Relaxed structures: Ti3NbMn4

Shear strain was applied to Ti3NbMn4 between [010] and [100]. The strain is the decrease of the right angle between them, in hundredths of a radian. Indices refer to the conventional cell of the ordered crystal (Pmmm). On the cubic axes of the simpler crystal in which Ti and Nb aren't told apart, [010] is of the type <110> and [100] is of the type <100>. Only the atoms relaxed in the strained cells.

Ti3NbMn4 (Pmmm), +2.25% shear strain between [010] and [100], relaxed in r2SCAN (VASP):
{"group": "P2/m", "cell": {"a": 2.987, "b": 8.436, "c": 4.227, "beta": 91.29}, "sites": [["Mn", "1g", 0.5, 0, 0.5], ["Mn", "1h", 0.5, 0.5, 0.5], ["Mn", "2j", 0.5, 0.2492, 0], ["Nb", "1b", 0, 0.5, 0], ["Ti", "1a", 0, 0, 0], ["Ti", "2k", 0, 0.2446, 0.5]]}

Ti3NbMn4 (Pmmm), +2.25% shear strain between [010] and [100], relaxed in PBEsol (VASP):
{"group": "P2/m", "cell": {"a": 2.963, "b": 8.36, "c": 4.191, "beta": 91.29}, "sites": [["Mn", "1g", 0.5, 0, 0.5], ["Mn", "1h", 0.5, 0.5, 0.5], ["Mn", "2j", 0.5, 0.2482, 0], ["Nb", "1b", 0, 0.5, 0], ["Ti", "1a", 0, 0, 0], ["Ti", "2k", 0, 0.2447, 0.5]]}

Ti3NbMn4 (Pmmm), +4.5% shear strain between [010] and [100], relaxed in r2SCAN (VASP):
{"group": "P2/m", "cell": {"a": 2.988, "b": 8.436, "c": 4.228, "beta": 92.58}, "sites": [["Mn", "1g", 0.5, 0, 0.5], ["Mn", "1h", 0.5, 0.5, 0.5], ["Mn", "2j", 0.5, 0.249, 0], ["Nb", "1b", 0, 0.5, 0], ["Ti", "1a", 0, 0, 0], ["Ti", "2k", 0, 0.2446, 0.5]]}

Ti3NbMn4 (Pmmm), +4.5% shear strain between [010] and [100], relaxed in PBEsol (VASP):
{"group": "P2/m", "cell": {"a": 2.963, "b": 8.36, "c": 4.192, "beta": 92.58}, "sites": [["Mn", "1g", 0.5, 0, 0.5], ["Mn", "1h", 0.5, 0.5, 0.5], ["Mn", "2j", 0.5, 0.2481, 0], ["Nb", "1b", 0, 0.5, 0], ["Ti", "1a", 0, 0, 0], ["Ti", "2k", 0, 0.2447, 0.5]]}

Ti3NbMn4 (Pmmm), +6.75% shear strain between [010] and [100], relaxed in r2SCAN (VASP):
{"group": "P2/m", "cell": {"a": 2.989, "b": 8.436, "c": 4.229, "beta": 93.87}, "sites": [["Mn", "1g", 0.5, 0, 0.5], ["Mn", "1h", 0.5, 0.5, 0.5], ["Mn", "2j", 0.5, 0.2489, 0], ["Nb", "1b", 0, 0.5, 0], ["Ti", "1a", 0, 0, 0], ["Ti", "2k", 0, 0.2446, 0.5]]}

Ti3NbMn4 (Pmmm), +6.75% shear strain between [010] and [100], relaxed in PBEsol (VASP):
{"group": "P2/m", "cell": {"a": 2.964, "b": 8.36, "c": 4.193, "beta": 93.87}, "sites": [["Mn", "1g", 0.5, 0, 0.5], ["Mn", "1h", 0.5, 0.5, 0.5], ["Mn", "2j", 0.5, 0.248, 0], ["Nb", "1b", 0, 0.5, 0], ["Ti", "1a", 0, 0, 0], ["Ti", "2k", 0, 0.2447, 0.5]]}
